Relaxed structures: WSiGe

The amount of Zr in WSiGe was varied, by putting it in place of one W atom (next to 4 Ge and 6 Si) in cells of 24 and 12 atoms. In each cell the atoms and the lattice relaxed.

WSiGe (Pmmn), relaxed in r2SCAN (VASP):
{"group": "Pmmn", "origin": 2, "cell": {"a": 3.265, "b": 7.984, "c": 6.557}, "sites": [["Ge", "4e", 0.25, 0.5846, 0.3702], ["Si", "4e", 0.25, 0.5881, 0.8798], ["W", "2a", 0.25, 0.25, 0.3672], ["W", "2a", 0.25, 0.25, 0.8824]]}

Zr substituting for W (next to 4 Ge and 6 Si) in WSiGe (Pmmn), 12.5% Zr, relaxed in r2SCAN (VASP):
{"group": "Cmm2", "cell": {"a": 6.582, "b": 16.158, "c": 6.584}, "sites": [["Ge", "4e", 0, 0.1672, 0.9946], ["Ge", "4e", 0, 0.332, 0.9955], ["Ge", "8f", 0.2455, 0.4162, 0.2513], ["Si", "4e", 0, 0.1708, 0.5047], ["Si", "4e", 0, 0.3298, 0.5043], ["Si", "8f", 0.2438, 0.4181, 0.7508], ["W", "2a", 0, 0, 0.9895], ["W", "2b", 0, 0.5, 0.5084], ["W", "2b", 0, 0.5, 0.9934], ["W", "4c", 0.25, 0.25, 0.2557], ["W", "4c", 0.25, 0.25, 0.7438], ["Zr", "2a", 0, 0, 0.5031]]}

Zr substituting for W (next to 4 Ge and 6 Si) in WSiGe (Pmmn), 12.5% Zr, relaxed in PBEsol (Quantum ESPRESSO):
{"group": "Cmm2", "cell": {"a": 6.547, "b": 16.166, "c": 6.556}, "sites": [["Ge", "4e", 0, 0.167, 0.005], ["Ge", "4e", 0, 0.3321, 0.0043], ["Ge", "8f", 0.2461, 0.4162, 0.7486], ["Si", "4e", 0, 0.1702, 0.4953], ["Si", "4e", 0, 0.3302, 0.4958], ["Si", "8f", 0.2446, 0.4178, 0.2498], ["W", "2a", 0, 0, 0.01], ["W", "2b", 0, 0.5, 0.0067], ["W", "2b", 0, 0.5, 0.4915], ["W", "4c", 0.25, 0.25, 0.2562], ["W", "4c", 0.25, 0.25, 0.7442], ["Zr", "2a", 0, 0, 0.4971]]}

Zr substituting for W (next to 4 Ge and 6 Si) in WSiGe (Pmmn), 12.5% Zr, relaxed in PBE (CP2K):
{"group": "Cmm2", "cell": {"a": 6.625, "b": 16.33, "c": 6.639}, "sites": [["Ge", "4e", 0, 0.1671, 0.9946], ["Ge", "4e", 0, 0.3319, 0.9955], ["Ge", "8f", 0.2459, 0.4163, 0.2517], ["Si", "4e", 0, 0.1706, 0.5057], ["Si", "4e", 0, 0.3299, 0.5053], ["Si", "8f", 0.2442, 0.4181, 0.7493], ["W", "2a", 0, 0, 0.9879], ["W", "2b", 0, 0.5, 0.5101], ["W", "2b", 0, 0.5, 0.9916], ["W", "4c", 0.25, 0.25, 0.2575], ["W", "4c", 0.25, 0.25, 0.7427], ["Zr", "2a", 0, 0, 0.5037]]}

Zr substituting for W (next to 4 Ge and 6 Si) in WSiGe (Pmmn), 25% Zr, relaxed in r2SCAN (VASP):
12
Lattice="0 3.3023 0 0 0 6.6379 8.1908 0 0" pbc="T T T"
Ge 1.402 1.651 1.631
Ge 6.789 1.651 1.631
W 4.095 1.651 1.69
Zr 0 0 3.343
Si 2.82 0 3.347
Si 5.371 0 3.347
W 4.095 1.651 4.945
Si 1.369 1.651 5.029
Si 6.822 1.651 5.029
W 0 0 6.579
Ge 2.754 0 6.606
Ge 5.437 0 6.606

Zr substituting for W (next to 4 Ge and 6 Si) in WSiGe (Pmmn), 25% Zr, relaxed in PBEsol (Quantum ESPRESSO):
12
Lattice="0 3.2833 0 0 0 6.6043 8.1879 0 0" pbc="T T T"
Ge 1.399 1.642 1.628
Ge 6.789 1.642 1.628
W 4.094 1.642 1.681
Zr 0 0 3.326
Si 2.809 0 3.33
Si 5.379 0 3.33
W 4.094 1.642 4.921
Si 1.372 1.642 4.995
Si 6.816 1.642 4.995
W 0 0 6.547
Ge 2.751 0 6.575
Ge 5.437 0 6.575

Zr substituting for W (next to 4 Ge and 6 Si) in WSiGe (Pmmn), 25% Zr, relaxed in PBE (CP2K):
12
Lattice="0 3.3265 0 0 0 6.687 8.2695 0 0" pbc="T T T"
Ge 1.41 1.663 1.652
W 4.135 1.663 1.714
Ge 6.859 1.663 1.652
Zr 0 0 3.376
Si 2.843 0 3.378
Si 5.427 0 3.378
W 4.135 1.663 4.974
Si 1.378 1.663 5.052
Si 6.891 1.663 5.052
W 0 0 6.614
Ge 2.781 0 6.655
Ge 5.489 0 6.655
